IrTi7 (P2/m)

This crystal was built from AgAl7 (Fm-3m) by replacing Al by Ti, then replacing Ag by Ir, then relaxing it anew from a structure of space group P2/m.

Method
VASP relaxed the cell in r2SCAN, with PBE PAW potentials (Ti_sv, Ir), a 450 eV cutoff, Gaussian smearing of 0.1 eV. That geometry also served for EV93 (VASP) and AM05 (VASP). A copy was also relaxed with PBEsol (Quantum ESPRESSO).

Computing times, on virtual CPUs of a shared Intel Xeon server
Method | k-points | One run
r2SCAN (VASP) | 7×12×4 | not given
r2SCAN (GPAW) | 7×12×4 | 6.5 min on 8 CPUs
PBEsol (Quantum ESPRESSO) | 7×12×4 | not given
EV93 (VASP) | 7×12×4 | not given
AM05 (VASP) | 7×12×4 | not given
One run is the wall time to compute the 8-atom cell from scratch, at fixed geometry with those k-points, plus any analysis of its bands, orbitals and charges, which differs between methods.

The cell's proportions changed by 27% as it relaxed. A machine-learned potential finds that this structure, once disturbed, distorts and gains at least 7 meV per atom. EV93 is Engel and Vosko's GGA, whose exchange was fitted to atoms' potentials and not to energies. The density of states is a broadened average over interpolated bands, and can be 20% or more from the value at the Fermi level itself.

Structure
The crystal is monoclinic (P2/m). Its primitive cell in POSCAR format:
IrTi7
1.0
4.623 0 -0.5275
0 3.0556 0
-2.6033 0 9.5961
Ti Ir
7 1
Direct
0.5 0.5 0
0 0.5 0.5
0.5 0 0.5
0.3045 0 0.746
0.6955 0 0.254
0.1911 0.5 0.2357
0.8089 0.5 0.7643
0 0 0

Properties
Property | Method and value
Formation energy (eV/atom) | r2SCAN gives −0.239, PBEsol gives −0.224
Volume per atom (Å³) | r2SCAN gives 16.42, PBEsol gives 15.88
Density of states at E_F (states/eV per atom) | r2SCAN gives 1.43, PBEsol gives 1.59, EV93 gives 1.55, AM05 gives 1.62

It has no band gap in r2SCAN, and the states at the Fermi level are mainly Ti d. The tight-binding model GFN1-xTB has no result, as it relaxes the crystal to another structure. The machine-learned potential SevenNet-l3i5 has no result, as it relaxes the crystal to another structure.

Stability
In r2SCAN another structure, of space group I4/mmm, lies 13 meV/atom lower.